Relaxed structures: Cd4Mn2Se3Te3

Biaxial strain was applied to Cd4Mn2Se3Te3 in the (001) plane. Positive strain is tensile. Indices refer to the conventional cell of the ordered crystal (Pm). On the tetragonal axes of the simpler crystal in which Mn and Cd aren't told apart, (001) is of the type {101}. The atoms and the rest of the lattice relaxed, so that the only stress is the imposed one.

Cd4Mn2Se3Te3 (Pm), -1.2% biaxial strain in the (001) plane, spin-polarized, relaxed in PBE (VASP):
{"group": "Pm", "cell": {"a": 7.651, "b": 4.431, "c": 10.994, "beta": 90.15}, "sites": [["Cd", "1a", 0.0087, 0, 0.0057], ["Cd", "1a", 0.6772, 0, 0.3457], ["Cd", "1b", 0.1564, 0.5, 0.3373], ["Cd", "1b", 0.4908, 0.5, 0.9895], ["Mn", "1a", 0.3488, 0, 0.6744], ["Mn", "1b", 0.8178, 0.5, 0.6553], ["Se", "1a", 0.0004, 0, 0.2505], ["Se", "1a", 0.3313, 0, 0.9052], ["Se", "1a", 0.6665, 0, 0.5925], ["Te", "1b", 0.1668, 0.5, 0.5949], ["Te", "1b", 0.5, 0.5, 0.2471], ["Te", "1b", 0.8355, 0.5, 0.9019]]}

Cd4Mn2Se3Te3 (Pm), -2.4% biaxial strain in the (001) plane, spin-polarized, relaxed in PBE (VASP):
{"group": "Pm", "cell": {"a": 7.558, "b": 4.377, "c": 11.11, "beta": 90.14}, "sites": [["Cd", "1a", 0.0079, 0, 0.0083], ["Cd", "1a", 0.6764, 0, 0.3477], ["Cd", "1b", 0.1573, 0.5, 0.338], ["Cd", "1b", 0.4913, 0.5, 0.9903], ["Mn", "1a", 0.3486, 0, 0.6765], ["Mn", "1b", 0.8179, 0.5, 0.6565], ["Se", "1a", 0.3303, 0, 0.9043], ["Se", "1a", 0.6659, 0, 0.5911], ["Se", "1a", 0.9998, 0, 0.2497], ["Te", "1b", 0.1674, 0.5, 0.5926], ["Te", "1b", 0.5008, 0.5, 0.2449], ["Te", "1b", 0.8365, 0.5, 0.9001]]}

Cd4Mn2Se3Te3 (Pm), -3.6% biaxial strain in the (001) plane, spin-polarized, relaxed in PBE (VASP):
{"group": "Pm", "cell": {"a": 7.465, "b": 4.323, "c": 11.228, "beta": 90.09}, "sites": [["Cd", "1a", 0.0071, 0, 0.0112], ["Cd", "1a", 0.6752, 0, 0.3499], ["Cd", "1b", 0.1585, 0.5, 0.3385], ["Cd", "1b", 0.492, 0.5, 0.9907], ["Mn", "1a", 0.3478, 0, 0.6786], ["Mn", "1b", 0.8181, 0.5, 0.658], ["Se", "1a", 0.3291, 0, 0.9034], ["Se", "1a", 0.6651, 0, 0.5899], ["Se", "1a", 0.9991, 0, 0.249], ["Te", "1b", 0.1679, 0.5, 0.59], ["Te", "1b", 0.502, 0.5, 0.2424], ["Te", "1b", 0.838, 0.5, 0.8985]]}

Cd4Mn2Se3Te3 (Pm), -3.6% biaxial strain in the (001) plane, other dimensions held, spin-polarized, relaxed in PBE (VASP):
{"group": "Pm", "cell": {"a": 7.465, "b": 4.323, "c": 10.881, "beta": 90.16}, "sites": [["Cd", "1a", 0.0067, 0, 0.0095], ["Cd", "1a", 0.6758, 0, 0.3484], ["Cd", "1b", 0.1582, 0.5, 0.3384], ["Cd", "1b", 0.4917, 0.5, 0.9884], ["Mn", "1a", 0.349, 0, 0.6763], ["Mn", "1b", 0.8179, 0.5, 0.654], ["Se", "1a", 0.3286, 0, 0.9047], ["Se", "1a", 0.6658, 0, 0.5922], ["Se", "1a", 0.9997, 0, 0.2511], ["Te", "1b", 0.168, 0.5, 0.594], ["Te", "1b", 0.5013, 0.5, 0.2442], ["Te", "1b", 0.8374, 0.5, 0.8987]]}
